Relaxed structures from a DFT study of interstitial Ru in SiC (F-43m)

They can include metastable forms and reference structures, such as a clean host or a free molecule. Learned potentials proposed many of the starting structures, and made any amorphous part.

A periodic cell (C36RuSi36, charge +4), relaxed in DD-RSH-CAM:
73
Lattice="0 -4.3567 8.7134 8.7134 0 4.3567 -4.3567 8.7134 0" pbc="T T T"
C 1.132 1.051 1.049
C -1.057 3.267 1.074
Si 0.052 2.18 2.134
Si -2.139 4.406 2.127
Si 2.208 -0.002 2.185
Si 0.042 6.547 2.184
C -1.05 1.078 3.234
C 1.108 -1.079 3.259
C 3.286 1.09 3.26
C 1.115 3.258 3.254
C 3.223 5.437 3.314
C -1.057 5.453 3.251
C 1.111 7.639 3.269
Si -1.965 2.424 4.051
Si 2.22 2.183 4.337
Si 0.087 4.41 4.317
Si -2.147 6.553 4.329
Si 0.037 0.005 4.355
Si 4.367 0 4.35
Si 8.683 0.014 4.376
Si 6.558 2.126 4.405
Si 4.374 4.362 4.369
Si 2.154 6.554 4.389
C 3.292 -1.096 5.433
C 1.134 1.084 5.416
C 3.286 3.276 5.435
C -3.238 5.453 5.411
C 5.46 5.465 5.427
C 3.292 7.62 5.439
C 5.458 1.068 5.457
C -0.972 3.321 5.455
C 1.117 5.458 5.457
Ru -2.378 1.873 6.228
Si 0.055 -2.212 6.533
Si 2.198 -0.015 6.497
Si 6.54 -0.006 6.525
Si 0.185 2.194 6.526
Si 4.368 2.177 6.5
Si 2.223 4.376 6.529
Si -2.125 4.482 6.496
Si 0.026 6.534 6.509
Si 4.377 6.549 6.543
C 1.121 -1.1 7.607
C 5.475 -1.106 7.612
C 3.263 1.103 7.589
C -3.163 3.26 7.575
C 1.139 3.299 7.627
C 5.453 3.322 7.552
C -1.048 5.466 7.625
C 3.294 5.459 7.616
C -0.964 1.111 7.656
Si 4.233 -0.133 8.571
Si 2.189 -2.198 8.697
Si 6.547 -2.197 8.707
Si 0.093 -0.025 8.745
Si 2.187 2.184 8.698
Si 0.03 4.365 8.707
Si 4.376 4.381 8.695
Si -2.125 2.18 8.819
C 5.117 1.011 9.74
C 5.446 -3.247 9.792
C 3.261 -1.108 9.809
C 7.66 -1.114 9.793
C 1.126 1.102 9.806
C -1.042 3.285 9.813
C 3.226 3.329 9.777
Si 4.361 -2.2 10.883
Si 2.178 -0.007 10.884
Si 2.144 4.397 10.887
Si 4.06 2.273 10.971
Si 6.742 -0.303 11.128
C 7.647 -3.279 11.967
C 5.448 -1.15 12.033

A periodic cell (C36RuSi36, charge +3, net moment 1 μB), relaxed in DD-RSH-CAM:
73
Lattice="0 -4.3567 8.7134 8.7134 0 4.3567 -4.3567 8.7134 0" pbc="T T T"
Si -0.007 0.018 0.025
C 1.129 1.069 1.066
C -1.055 3.268 1.076
Si 0.06 2.182 2.137
Si -2.14 4.399 2.13
Si 2.208 0.004 2.186
Si 0.041 6.548 2.182
C -1.037 1.081 3.216
C 1.11 -1.082 3.259
C 3.288 1.092 3.262
C 1.116 3.264 3.256
C 3.234 5.441 3.306
C -1.057 5.453 3.251
C 1.111 7.637 3.27
Si -1.969 2.394 4.071
Si 0.031 0.005 4.349
Si 2.216 2.186 4.338
Si 0.078 4.403 4.324
Si -2.148 6.548 4.331
Si 4.37 0.002 4.351
Si 6.56 2.132 4.399
Si 4.381 4.365 4.361
Si 2.163 6.554 4.388
C 3.291 -1.096 5.432
C 1.124 1.086 5.414
C -0.982 3.327 5.449
C 3.288 3.277 5.432
C -3.233 5.445 5.415
C 5.463 5.465 5.429
C 3.291 7.622 5.442
C 5.46 1.069 5.456
C 1.119 5.458 5.454
Ru -2.411 1.851 6.209
Si 0.056 -2.215 6.531
Si 2.188 -0.014 6.492
Si 6.546 -0.005 6.524
Si 0.162 2.193 6.528
Si 4.369 2.178 6.501
Si 2.222 4.374 6.528
Si -2.128 4.465 6.509
Si 0.025 6.53 6.51
Si 4.377 6.547 6.54
C 1.119 -1.099 7.609
C 5.472 -1.108 7.608
C 3.25 1.1 7.577
C -3.198 3.295 7.619
C 1.135 3.296 7.627
C 5.456 3.316 7.552
C -1.05 5.464 7.627
C 3.296 5.455 7.618
C -0.974 1.11 7.672
Si 4.213 -0.14 8.562
Si 2.187 -2.199 8.702
Si 6.551 -2.194 8.707
Si 0.084 -0.018 8.741
Si 2.188 2.183 8.702
Si 0.029 4.368 8.709
Si 4.382 4.373 8.697
Si -2.129 2.189 8.809
C 5.13 0.979 9.68
C 5.451 -3.247 9.795
C 3.253 -1.117 9.806
C 7.678 -1.131 9.79
C 1.127 1.1 9.808
C -1.044 3.288 9.815
C 3.233 3.321 9.781
Si 4.365 -2.193 10.885
Si 2.185 -0.002 10.886
Si 2.152 4.397 10.891
Si 4.096 2.313 11.009
Si 6.747 -0.28 11.102
C 7.651 -3.277 11.975
C 5.457 -1.147 12.026

A periodic cell (C36RuSi36, net moment 2 μB), relaxed in DD-RSH-CAM:
73
Lattice="0 -4.3567 8.7134 8.7134 0 4.3567 -4.3567 8.7134 0" pbc="T T T"
C 1.09 1.068 1.145
C -1.101 3.278 1.131
Si 2.201 -0.005 2.205
Si 0.007 2.193 2.2
Si -2.182 4.358 2.201
Si 2.194 4.379 2.192
Si 0.024 6.55 2.203
C 1.088 -1.085 3.268
C -1.071 1.091 3.278
C 3.297 1.107 3.26
C 1.106 3.286 3.261
C -1.062 5.434 3.259
C 3.289 5.452 3.277
C 1.121 7.624 3.26
Si 4.421 0.029 4.325
Si 2.203 2.208 4.333
Si -2.165 6.532 4.27
Si 0.019 0.002 4.37
Si -2.168 2.174 4.356
Si 6.555 2.198 4.375
Si 0.015 4.36 4.36
Si 4.377 4.368 4.365
Si 2.204 6.544 4.354
C 3.397 -1.054 5.342
C -3.288 5.34 5.35
C 1.098 1.139 5.416
C 5.478 1.103 5.444
C -1.064 3.252 5.436
C 3.293 3.267 5.441
C 1.125 5.43 5.431
C 3.28 7.634 5.448
C 5.454 5.453 5.464
Si 2.292 0.183 6.444
Si -0.162 -2.256 6.458
Si 6.561 0.016 6.536
Si 0.018 2.186 6.548
Si 4.396 2.191 6.525
Si -2.167 4.264 6.539
Si 2.198 4.343 6.532
Si 0.112 6.537 6.529
Si 4.355 6.539 6.537
Ru 2.021 -1.998 6.703
C 5.471 -1.073 7.627
C -1.103 1.129 7.638
C 3.322 1.132 7.638
C 1.125 3.246 7.632
C -3.274 3.263 7.646
C 5.457 3.258 7.623
C 3.266 5.441 7.615
C -0.969 5.349 7.663
C 0.953 -0.955 7.825
Si 0.016 -4.34 8.72
Si 6.535 -2.181 8.702
Si 4.374 0.005 8.712
Si -2.18 2.198 8.739
Si 2.199 2.175 8.726
Si 0.052 4.322 8.74
Si 4.349 4.324 8.684
Si -0.069 0.092 8.812
Si 2.269 -2.241 8.903
C 5.477 -3.269 9.815
C 7.592 -1.068 9.783
C 1.108 1.125 9.836
C 5.456 1.099 9.808
C -1.071 3.265 9.829
C 3.277 3.261 9.805
C 3.321 -1.063 9.854
Si 4.406 -2.167 10.912
Si 6.541 0.023 10.905
Si 4.363 2.18 10.894
Si 2.19 4.337 10.893
C 7.596 -3.288 12.002
C 5.478 -1.074 12
